Relaxed structures: SnSe3

Films of SnSe3 with (100) faces were cut to different thicknesses. Each has the bulk's composition, and bare surfaces. The in-plane lattice was held at the bulk's, and all atoms relaxed.

SnSe3 (P21/m), relaxed in PBEsol (Quantum ESPRESSO):
{"group": "P2_1/m", "cell": {"a": 5.783, "b": 4.09, "c": 9.306, "beta": 105.71}, "sites": [["Se", "2e", 0.0053, 0.25, 0.1641], ["Se", "2e", 0.2832, 0.25, 0.0375], ["Se", "2e", 0.3053, 0.25, 0.6169], ["Sn", "2e", 0.2151, 0.75, 0.4031]]}

SnSe3 (P21/m), relaxed in r2SCAN (VASP):
{"group": "P2_1/m", "cell": {"a": 5.923, "b": 4.142, "c": 9.811, "beta": 107.06}, "sites": [["Se", "2e", 0.1568, 0.25, 0.1559], ["Se", "2e", 0.2269, 0.75, 0.9482], ["Se", "2e", 0.2925, 0.25, 0.6041], ["Sn", "2e", 0.1915, 0.75, 0.4038]]}

SnSe3 (P21/m), relaxed in MS1 (VASP):
{"group": "P2_1/m", "cell": {"a": 5.936, "b": 4.139, "c": 9.878, "beta": 106.59}, "sites": [["Se", "2e", 0.1558, 0.25, 0.1553], ["Se", "2e", 0.2265, 0.75, 0.9499], ["Se", "2e", 0.2911, 0.25, 0.6009], ["Sn", "2e", 0.1898, 0.75, 0.4025]]}

The (100) surface of SnSe3 (P21/m), 5.6 Å film, relaxed in PBEsol (Quantum ESPRESSO):
8
Lattice="4.091 0 0 0 9.3049 0 0 0 16.3197" pbc="T T F"
Se 3.068 2.296 6.719
Se 3.068 8.138 6.661
Sn 1.023 4.166 6.892
Se 3.068 6.329 7.92
Se 1.023 9.264 8.4
Sn 3.068 2.122 9.428
Se 1.023 3.992 9.601
Se 1.023 7.455 9.658

The (100) surface of SnSe3 (P21/m), 5.6 Å film, relaxed in r2SCAN (VASP):
8
Lattice="4.1428 0 0 0 9.8595 0 0 0 16.3197" pbc="T T F"
Se 3.107 8.516 6.648
Se 3.107 2.468 6.756
Sn 1.036 4.318 6.84
Se 3.107 6.778 7.957
Se 1.036 9.744 8.363
Sn 3.107 2.344 9.479
Se 1.036 4.195 9.564
Se 1.036 8.006 9.672

The (100) surface of SnSe3 (P21/m), 5.6 Å film, relaxed in MS1 (VASP):
8
Lattice="4.1431 0 0 0 9.9252 0 0 0 16.3197" pbc="T T F"
Se 3.107 8.572 6.644
Se 3.107 2.561 6.694
Sn 1.036 4.408 6.91
Se 3.107 6.822 7.957
Se 1.036 9.81 8.363
Sn 3.107 2.299 9.409
Se 1.036 4.146 9.626
Se 1.036 8.06 9.675

The (100) surface of SnSe3 (P21/m), 11.2 Å film, relaxed in PBEsol (Quantum ESPRESSO):
16
Lattice="4.091 0 0 0 9.3049 0 0 0 21.9084" pbc="T T F"
Se 3.068 1.68 6.498
Se 3.068 7.493 6.536
Sn 1.023 3.507 6.716
Se 3.068 5.69 7.808
Se 1.023 8.642 8.263
Sn 3.068 1.425 9.283
Se 1.023 3.313 9.472
Se 1.023 6.849 9.559
Se 3.068 7.235 12.349
Se 3.068 1.467 12.436
Sn 1.023 3.354 12.626
Se 3.068 5.442 13.646
Se 1.023 8.395 14.1
Sn 3.068 1.272 15.192
Se 1.023 3.099 15.411
Se 1.023 6.591 15.372

The (100) surface of SnSe3 (P21/m), 11.2 Å film, relaxed in MS1 (VASP):
16
Lattice="4.1431 0 0 0 9.9252 0 0 0 21.9084" pbc="T T F"
Se 3.107 7.932 6.298
Se 3.107 2.007 6.36
Sn 1.036 3.806 6.679
Se 3.107 6.214 7.654
Se 1.036 9.224 8.006
Sn 3.107 1.591 9.12
Se 1.036 7.488 9.349
Se 1.036 3.455 9.411
Se 3.107 1.643 12.497
Se 3.107 7.535 12.559
Sn 1.036 3.507 12.789
Se 3.107 5.799 13.902
Se 1.036 8.81 14.254
Sn 3.107 1.292 15.23
Se 1.036 3.091 15.549
Se 1.036 7.091 15.61

The (100) surface of SnSe3 (P21/m), 16.8 Å film, relaxed in PBEsol (Quantum ESPRESSO):
24
Lattice="4.091 0 0 0 9.3049 0 0 0 27.4971" pbc="T T F"
Se 3.068 2.285 6.502
Se 3.068 7.824 6.733
Sn 1.023 4.08 6.897
Se 3.068 6.158 8.191
Se 1.023 9.166 8.28
Sn 3.068 1.8 9.251
Se 1.023 3.669 9.697
Se 1.023 7.571 9.838
Se 3.068 0.991 12.1
Se 3.068 6.44 12.192
Sn 1.023 2.819 12.536
Se 3.068 4.768 13.671
Se 1.023 7.808 13.826
Sn 3.068 0.452 14.961
Se 1.023 6.136 15.305
Se 1.023 2.28 15.397
Se 3.068 5.005 17.659
Se 3.068 8.907 17.8
Sn 1.023 1.471 18.247
Se 3.068 3.41 19.217
Se 1.023 6.418 19.306
Sn 3.068 8.496 20.6
Se 1.023 4.752 20.764
Se 1.023 0.986 20.995

The (100) surface of SnSe3 (P21/m), 16.8 Å film, relaxed in r2SCAN (VASP):
24
Lattice="4.1428 0 0 0 9.8595 0 0 0 27.4971" pbc="T T F"
Se 3.107 2.505 6.358
Se 3.107 8.228 6.591
Sn 1.036 4.273 6.775
Se 3.107 6.624 8.074
Se 1.036 9.665 8.144
Sn 3.107 1.934 9.092
Se 1.036 3.77 9.551
Se 1.036 8.107 9.689
Se 3.107 1.174 12.098
Se 3.107 6.703 12.2
Sn 1.036 2.961 12.573
Se 3.107 5.132 13.731
Se 1.036 8.194 13.767
Sn 3.107 0.505 14.924
Se 1.036 6.622 15.298
Se 1.036 2.292 15.399
Se 3.107 5.218 17.808
Se 3.107 9.556 17.947
Sn 1.036 1.532 18.405
Se 3.107 3.66 19.353
Se 1.036 6.702 19.423
Sn 3.107 9.053 20.722
Se 1.036 5.097 20.906
Se 1.036 0.962 21.139

The (100) surface of SnSe3 (P21/m), 16.8 Å film, relaxed in MS1 (VASP):
24
Lattice="4.1431 0 0 0 9.9252 0 0 0 27.4971" pbc="T T F"
Se 3.107 2.658 6.359
Se 3.107 8.36 6.455
Sn 1.036 4.396 6.856
Se 3.107 6.729 7.926
Se 1.036 9.789 8.049
Sn 3.107 1.949 9.103
Se 1.036 3.794 9.608
Se 1.036 8.174 9.554
Se 3.107 1.227 12.08
Se 3.107 6.781 12.202
Sn 1.036 3.016 12.56
Se 3.107 5.167 13.704
Se 1.036 8.247 13.793
Sn 3.107 0.473 14.937
Se 1.036 6.633 15.295
Se 1.036 2.262 15.417
Se 3.107 5.24 17.943
Se 3.107 9.621 17.889
Sn 1.036 1.54 18.394
Se 3.107 3.626 19.448
Se 1.036 6.686 19.571
Sn 3.107 9.018 20.641
Se 1.036 5.055 21.042
Se 1.036 0.831 21.138
